Crystal record: Li2BaTa2O7 (I4/mmm)

Li2BaTa2O7 was built from Li2CaTa2O7 (I4/mmm) by replacing Ca by Sr, then replacing Sr by Ba.

How was it computed?
The geometry is from PBEsol (VASP, 520 eV cutoff) under symmetry constraints. Single-point runs followed with the hybrid HSE06@PBE (GPAW). Values from the machine-learned potential MACE-MPA-0+D3(BJ) follow a separate relaxation.

Computing times, on virtual CPUs of a shared Intel Xeon server
Method | k-points | One run
PBEsol (VASP) | 6×6×6 | not given
r2SCAN+rVV10 (VASP) | 6×6×6 | not given
HSE06@PBE (GPAW) | 4×4×4 | 32 min on 4 CPUs
MACE-MPA-0+D3(BJ) | n/a | under 1 s on 1 CPU
One run is the wall time to compute the 12-atom cell from scratch, at fixed geometry with those k-points, plus any analysis of its bands, orbitals and charges, which differs between methods.

A static permittivity above about 25 can be sensitive to the pseudopotentials for Ba and Ta. Programs then differ by 10 to 40%, and two that agree can share an error.

What does the calculation predict?
Band gap (eV): PBEsol gives 2.15, HSE06@PBE gives 4.03
Formation energy (eV/atom): PBEsol gives −2.881, MACE-MPA-0+D3(BJ) gives −2.983
Volume per atom (Å³): PBEsol gives 12.00, MACE-MPA-0+D3(BJ) gives 12.30
Mean static permittivity: PBEsol gives 49.4
Bulk modulus (GPa): PBEsol gives 117, MACE-MPA-0+D3(BJ) gives 112
Harmonic-mean electron mass (m_e): PBEsol gives 0.416

In PBEsol the gap is indirect; the valence edge is mainly O p; the conduction edge is mainly Ta d.

What is known of its stability?
At 0 K, PBEsol finds no imaginary vibration at the zone centre.

Where are the atoms?
data_Li2BaTa2O7
_symmetry_space_group_name_H-M 'I4/mmm'
_symmetry_Int_Tables_number 139
_cell_length_a 3.981
_cell_length_b 3.981
_cell_length_c 18.164
_cell_angle_alpha 90
_cell_angle_beta 90
_cell_angle_gamma 90
loop_
_atom_site_label
_atom_site_fract_x
_atom_site_fract_y
_atom_site_fract_z
Li1 0 0.5 0.25
O1 0 0.5 0.1092
O2 0 0 0.2791
O3 0 0 0.5
Ba1 0 0 0
Ta1 0 0 0.3822